Relaxed structures: YScIn2N4

In YScIn2N4, every In atom was replaced by Al or Ga. Each began in the structure of YScIn2N4, and the atoms and the lattice relaxed within its symmetry.

YScIn2N4 (P4/mmm), relaxed in r2SCAN (our DFT code):
{"group": "P4/mmm", "cell": {"a": 4.684, "c": 4.711}, "sites": [["In", "2e", 0, 0.5, 0.5], ["N", "1b", 0, 0, 0.5], ["N", "1d", 0.5, 0.5, 0.5], ["N", "2f", 0, 0.5, 0], ["Sc", "1a", 0, 0, 0], ["Y", "1c", 0.5, 0.5, 0]]}

YScIn2N4 (P4/mmm), relaxed in PBEsol (our DFT code):
{"group": "P4/mmm", "cell": {"a": 4.661, "c": 4.696}, "sites": [["In", "2e", 0, 0.5, 0.5], ["N", "1b", 0, 0, 0.5], ["N", "1d", 0.5, 0.5, 0.5], ["N", "2f", 0, 0.5, 0], ["Sc", "1a", 0, 0, 0], ["Y", "1c", 0.5, 0.5, 0]]}

YScIn2N4 (P4/mmm), relaxed in rVV10 (VASP):
{"group": "P4/mmm", "cell": {"a": 4.744, "c": 4.779}, "sites": [["In", "2e", 0, 0.5, 0.5], ["N", "1b", 0, 0, 0.5], ["N", "1d", 0.5, 0.5, 0.5], ["N", "2f", 0, 0.5, 0], ["Sc", "1a", 0, 0, 0], ["Y", "1c", 0.5, 0.5, 0]]}

YScIn2N4 (P4/mmm), relaxed in vdW-DF3-opt1 (Quantum ESPRESSO):
{"group": "P4/mmm", "cell": {"a": 4.672, "c": 4.705}, "sites": [["In", "2e", 0, 0.5, 0.5], ["N", "1b", 0, 0, 0.5], ["N", "1d", 0.5, 0.5, 0.5], ["N", "2f", 0, 0.5, 0], ["Sc", "1a", 0, 0, 0], ["Y", "1c", 0.5, 0.5, 0]]}

YScIn2N4 (P4/mmm), relaxed in HSE06 (our DFT code):
{"group": "P4/mmm", "cell": {"a": 4.671, "c": 4.691}, "sites": [["In", "2e", 0, 0.5, 0.5], ["N", "1b", 0, 0, 0.5], ["N", "1d", 0.5, 0.5, 0.5], ["N", "2f", 0, 0.5, 0], ["Sc", "1a", 0, 0, 0], ["Y", "1c", 0.5, 0.5, 0]]}

YScAl2N4 (P4/mmm), unstable to distortion according to a learned potential, relaxed in r2SCAN (our DFT code):
{"group": "P4/mmm", "cell": {"a": 4.46, "c": 4.457}, "sites": [["Al", "2e", 0, 0.5, 0.5], ["N", "1b", 0, 0, 0.5], ["N", "1d", 0.5, 0.5, 0.5], ["N", "2f", 0, 0.5, 0], ["Sc", "1a", 0, 0, 0], ["Y", "1c", 0.5, 0.5, 0]]}

YScAl2N4 (P4/mmm), unstable to distortion according to a learned potential, relaxed in PBEsol (our DFT code):
{"group": "P4/mmm", "cell": {"a": 4.441, "c": 4.447}, "sites": [["Al", "2e", 0, 0.5, 0.5], ["N", "1b", 0, 0, 0.5], ["N", "1d", 0.5, 0.5, 0.5], ["N", "2f", 0, 0.5, 0], ["Sc", "1a", 0, 0, 0], ["Y", "1c", 0.5, 0.5, 0]]}

YScAl2N4 (P4/mmm), unstable to distortion according to a learned potential, relaxed in rVV10 (VASP):
{"group": "P4/mmm", "cell": {"a": 4.505, "c": 4.508}, "sites": [["Al", "2e", 0, 0.5, 0.5], ["N", "1b", 0, 0, 0.5], ["N", "1d", 0.5, 0.5, 0.5], ["N", "2f", 0, 0.5, 0], ["Sc", "1a", 0, 0, 0], ["Y", "1c", 0.5, 0.5, 0]]}

YScAl2N4 (P4/mmm), unstable to distortion according to a learned potential, relaxed in vdW-DF3-opt1 (Quantum ESPRESSO):
{"group": "P4/mmm", "cell": {"a": 4.452, "c": 4.457}, "sites": [["Al", "2e", 0, 0.5, 0.5], ["N", "1b", 0, 0, 0.5], ["N", "1d", 0.5, 0.5, 0.5], ["N", "2f", 0, 0.5, 0], ["Sc", "1a", 0, 0, 0], ["Y", "1c", 0.5, 0.5, 0]]}

YScAl2N4 (P4/mmm), unstable to distortion according to a learned potential, relaxed in HSE06 (our DFT code):
{"group": "P4/mmm", "cell": {"a": 4.449, "c": 4.439}, "sites": [["Al", "2e", 0, 0.5, 0.5], ["N", "1b", 0, 0, 0.5], ["N", "1d", 0.5, 0.5, 0.5], ["N", "2f", 0, 0.5, 0], ["Sc", "1a", 0, 0, 0], ["Y", "1c", 0.5, 0.5, 0]]}

YScGa2N4 (P4/mmm), unstable to distortion according to a learned potential, relaxed in r2SCAN (our DFT code):
{"group": "P4/mmm", "cell": {"a": 4.528, "c": 4.522}, "sites": [["Ga", "2e", 0, 0.5, 0.5], ["N", "1b", 0, 0, 0.5], ["N", "1d", 0.5, 0.5, 0.5], ["N", "2f", 0, 0.5, 0], ["Sc", "1a", 0, 0, 0], ["Y", "1c", 0.5, 0.5, 0]]}

YScGa2N4 (P4/mmm), unstable to distortion according to a learned potential, relaxed in PBEsol (our DFT code):
{"group": "P4/mmm", "cell": {"a": 4.507, "c": 4.516}, "sites": [["Ga", "2e", 0, 0.5, 0.5], ["N", "1b", 0, 0, 0.5], ["N", "1d", 0.5, 0.5, 0.5], ["N", "2f", 0, 0.5, 0], ["Sc", "1a", 0, 0, 0], ["Y", "1c", 0.5, 0.5, 0]]}

YScGa2N4 (P4/mmm), unstable to distortion according to a learned potential, relaxed in rVV10 (VASP):
{"group": "P4/mmm", "cell": {"a": 4.592, "c": 4.601}, "sites": [["Ga", "2e", 0, 0.5, 0.5], ["N", "1b", 0, 0, 0.5], ["N", "1d", 0.5, 0.5, 0.5], ["N", "2f", 0, 0.5, 0], ["Sc", "1a", 0, 0, 0], ["Y", "1c", 0.5, 0.5, 0]]}

YScGa2N4 (P4/mmm), unstable to distortion according to a learned potential, relaxed in vdW-DF3-opt1 (Quantum ESPRESSO):
{"group": "P4/mmm", "cell": {"a": 4.523, "c": 4.53}, "sites": [["Ga", "2e", 0, 0.5, 0.5], ["N", "1b", 0, 0, 0.5], ["N", "1d", 0.5, 0.5, 0.5], ["N", "2f", 0, 0.5, 0], ["Sc", "1a", 0, 0, 0], ["Y", "1c", 0.5, 0.5, 0]]}

YScGa2N4 (P4/mmm), unstable to distortion according to a learned potential, relaxed in HSE06 (our DFT code):
{"group": "P4/mmm", "cell": {"a": 4.514, "c": 4.501}, "sites": [["Ga", "2e", 0, 0.5, 0.5], ["N", "1b", 0, 0, 0.5], ["N", "1d", 0.5, 0.5, 0.5], ["N", "2f", 0, 0.5, 0], ["Sc", "1a", 0, 0, 0], ["Y", "1c", 0.5, 0.5, 0]]}

YScGa2N4 (P4/mmm), held on the lattice of YScIn2N4, relaxed in r2SCAN (our DFT code):
{"group": "P4/mmm", "cell": {"a": 4.684, "c": 4.711}, "sites": [["Ga", "2e", 0, 0.5, 0.5], ["N", "1b", 0, 0, 0.5], ["N", "1d", 0.5, 0.5, 0.5], ["N", "2f", 0, 0.5, 0], ["Sc", "1a", 0, 0, 0], ["Y", "1c", 0.5, 0.5, 0]]}

YScGa2N4 (P4/mmm), held on the lattice of YScIn2N4, relaxed in PBEsol (our DFT code):
{"group": "P4/mmm", "cell": {"a": 4.661, "c": 4.696}, "sites": [["Ga", "2e", 0, 0.5, 0.5], ["N", "1b", 0, 0, 0.5], ["N", "1d", 0.5, 0.5, 0.5], ["N", "2f", 0, 0.5, 0], ["Sc", "1a", 0, 0, 0], ["Y", "1c", 0.5, 0.5, 0]]}

YScGa2N4 (P4/mmm), held on the lattice of YScIn2N4, relaxed in rVV10 (VASP):
{"group": "P4/mmm", "cell": {"a": 4.743, "c": 4.784}, "sites": [["Ga", "2e", 0, 0.5, 0.5], ["N", "1b", 0, 0, 0.5], ["N", "1d", 0.5, 0.5, 0.5], ["N", "2f", 0, 0.5, 0], ["Sc", "1a", 0, 0, 0], ["Y", "1c", 0.5, 0.5, 0]]}

YScGa2N4 (P4/mmm), held on the lattice of YScIn2N4, relaxed in vdW-DF3-opt1 (Quantum ESPRESSO):
{"group": "P4/mmm", "cell": {"a": 4.672, "c": 4.706}, "sites": [["Ga", "2e", 0, 0.5, 0.5], ["N", "1b", 0, 0, 0.5], ["N", "1d", 0.5, 0.5, 0.5], ["N", "2f", 0, 0.5, 0], ["Sc", "1a", 0, 0, 0], ["Y", "1c", 0.5, 0.5, 0]]}

YScGa2N4 (P4/mmm), held on the lattice of YScIn2N4, relaxed in HSE06 (our DFT code):
{"group": "P4/mmm", "cell": {"a": 4.671, "c": 4.691}, "sites": [["Ga", "2e", 0, 0.5, 0.5], ["N", "1b", 0, 0, 0.5], ["N", "1d", 0.5, 0.5, 0.5], ["N", "2f", 0, 0.5, 0], ["Sc", "1a", 0, 0, 0], ["Y", "1c", 0.5, 0.5, 0]]}
